Crystal record: Ag3AuS2 (R32)

The starting structure is Materials Project mp-34982.

Structure relaxed by LDA in the program VASP. Also run on that structure: the hybrid HSE06@PBE (GPAW) and r2SCAN (Quantum ESPRESSO). Relaxed separately: the machine-learned potential PET-MAD-S 1.6.

Computing times, on virtual CPUs of a shared server
Method | k-points | One run
LDA (VASP) | 5×5×5 | not given
r2SCAN (Quantum ESPRESSO) | 5×5×5 | 3.5 min on 2 CPUs
HSE06@PBE (GPAW) | 3×3×3 | not given
PET-MAD-S 1.6 | n/a | under 1 s on 1 CPU
One run is the wall time to compute the 6-atom cell from scratch, at fixed geometry with those k-points, plus any analysis of its bands, orbitals and charges, which differs between methods.

The formation energy's elemental references include the S8 molecule.

Trigonal, R32 (No. 155, hexagonal axes), with a = 7.419 Å, c = 8.240 Å
S 6c (0, 0, 0.224)
Ag 9e (0, 0.6180, 1/2)
Au 3b (0, 0, 1/2)

Property | Method and value
Band gap (eV) | LDA gives 0.92, HSE06@PBE gives 1.94, r2SCAN gives 1.29
Formation energy (eV/atom) | LDA gives −0.040, PET-MAD-S 1.6 gives −0.124
Volume per atom (Å³) | LDA gives 21.82, PET-MAD-S 1.6 gives 24.00
Mean static permittivity | LDA gives 14.8
Bulk modulus (GPa) | LDA gives 70, PET-MAD-S 1.6 gives 43
Harmonic-mean electron mass (m_e) | LDA gives 0.403, r2SCAN gives 0.416
Harmonic-mean hole mass (m_e) | LDA gives 0.75, r2SCAN gives 0.77
Mean electronic permittivity | LDA gives 10.05
Shear modulus (GPa) | LDA gives 7, PET-MAD-S 1.6 gives 5
Highest TO phonon at Γ (cm⁻¹) | LDA gives 349, PET-MAD-S 1.6 gives 336

In LDA the gap is indirect; the valence edge is mainly Ag d and S p.

At 0 K, LDA finds no imaginary vibration at the zone centre.